K2NaFeF6 (Fm-3m)

The starting structure is Materials Project mp-558674.

Method
VASP relaxed the atoms and the lattice in PBE+U, with PBE PAW potentials (F, Na_pv, K_sv, Fe_pv), a 520 eV cutoff, Gaussian smearing of 0.05 eV, U = 5.3 eV on Fe d and 5×5×5 k-points along the computed cell's own vectors. r2SCAN was run once at that geometry, with no U, from the same starting spins. The spins are collinear and spin–orbit coupling is left out, so no moment has an orbital part. An atom's moment is the part within a sphere round it, so the atoms' moments needn't add up to the cell's. In a test, such moments on V to Ni lay typically 0.2 to 0.4 μB from measured ordered moments. In a test, a search of spin orders like the one below ended with antiparallel spins for three in four known antiferromagnets, and with parallel ones for seven in eight ferromagnets.

Computing times, on virtual CPUs of a shared Intel Xeon server
Method | k-points | Work | Runs | Total CPU time
PBE+U (VASP) | 5×5×5 | 1 cell of 10 atoms, relaxed | 6 | 78 min
r2SCAN (VASP) | 5×5×5 | 1 cell of 10 atoms, fixed geometry | 1 | 9.3 min
A total includes any relaxation, mostly from another method's geometry, and further runs for band edges, spin states, other properties or references, whose cells and meshes can differ.

The PBE+U formation energy is against the pure elements, each relaxed by the same method but with no U on Fe. It includes the fitted corrections of Wang et al. (2021) that the Materials Project uses: −0.462 eV for each F and −2.256 eV for each Fe. In a test on known compounds, such values lay typically 0.05 eV per atom from measured enthalpies, and over 0.18 in one case of ten. It doesn't show whether the crystal is stable against other compounds.

Results
Property | Method and value
Net spin moment of the 10-atom cell | PBE+U gives 5.00 μB, r2SCAN gives 5.00 μB
Formation energy | PBE+U gives −2.972 eV/atom
Volume | PBE+U gives 15.14 Å³ per atom

In PBE+U the state given has parallel spins, and a gap at the computed k-points. Its spins started with sizes of 5 μB on Fe. The crystal was first relaxed from a start with parallel spins, and two other patterns of signs were then tried at that geometry. The first state is the one given. The nearest other had antiparallel spins that cancel, and lay within 1 meV per atom of Fe of it, above or below. So small a difference leaves the true order open. The relaxation kept the symmetry of the atoms and their starting spins. Any distortions of under 0.02 Å were then averaged out.

Structure
The crystal is cubic (Fm-3m). Its 10-atom cell in POSCAR format:
K2NaFeF6
1.0
0 4.23 4.23
4.23 0 4.23
4.23 4.23 0
F Na K Fe
6 1 2 1
Direct
0.7685 0.7685 0.2315
0.7685 0.2315 0.7685
0.2315 0.7685 0.2315
0.7685 0.2315 0.2315
0.2315 0.2315 0.7685
0.2315 0.7685 0.7685
0.5 0.5 0.5
0.25 0.25 0.25
0.75 0.75 0.75
0 0 0

Spin moments in μB, in the same order of atoms:
PBE+U: 0.08 0.08 0.08 0.08 0.08 0.08 0.00 0.00 0.00 4.42
r2SCAN: 0.10 0.10 0.10 0.10 0.10 0.10 0.00 0.00 0.00 4.28